Hexagonal Zr4AlN3 from first principles

Zr4AlN3 was derived from Ti4AlN3 (P63/mmc) by replacing Ti by Zr.

How was it computed?
PBEsol: plane-wave DFT (VASP), gave the structure
SevenNet-l3i5: machine-learned potential, relaxed for itself

Computing times, on virtual CPUs of a shared server
Method | k-points | One run
PBEsol (VASP) | 13×13×2 | 2.6 min on 6 CPUs
SevenNet-l3i5 | n/a | under 1 s on 1 CPU
One run is the wall time to compute the 16-atom cell from scratch, at fixed geometry with those k-points, plus any analysis of its bands, orbitals and charges, which differs between methods.

The density of states is a broadened average over interpolated bands, and can be 20% or more from the value at the Fermi level itself.

Where are the atoms?
The crystal is hexagonal (P63/mmc). Its primitive cell in extended XYZ format, in Å:
16
Lattice="-1.6083 2.7857 0 -1.6083 -2.7857 0 0 0 24.8747" pbc="T T T"
N -1.608 0.929 2.635
N -1.608 -0.929 15.072
N 0 0 12.437
N -1.608 0.929 9.802
N -1.608 -0.929 22.24
N 0 0 0
Al -1.608 0.929 18.656
Al -1.608 -0.929 6.219
Zr -1.608 -0.929 11.084
Zr -1.608 0.929 13.791
Zr 0 0 16.336
Zr 0 0 3.899
Zr 0 0 20.976
Zr -1.608 0.929 23.521
Zr 0 0 8.539
Zr -1.608 -0.929 1.354

What does the calculation predict?
Property | Method and value
Formation energy (eV/atom) | PBEsol gives −1.611, SevenNet-l3i5 gives −1.422
Volume per atom (Å³) | PBEsol gives 13.93, SevenNet-l3i5 gives 14.49
Bulk modulus (GPa) | SevenNet-l3i5 gives 189
Density of states within 0.4 eV of E_F (states/eV per atom) | PBEsol gives 0.26

It has no band gap in PBEsol, and the states at the Fermi level are mainly Zr d.

What is known of its stability?
At 0 K, SevenNet-l3i5 finds no imaginary vibration in a supercell of 64 atoms.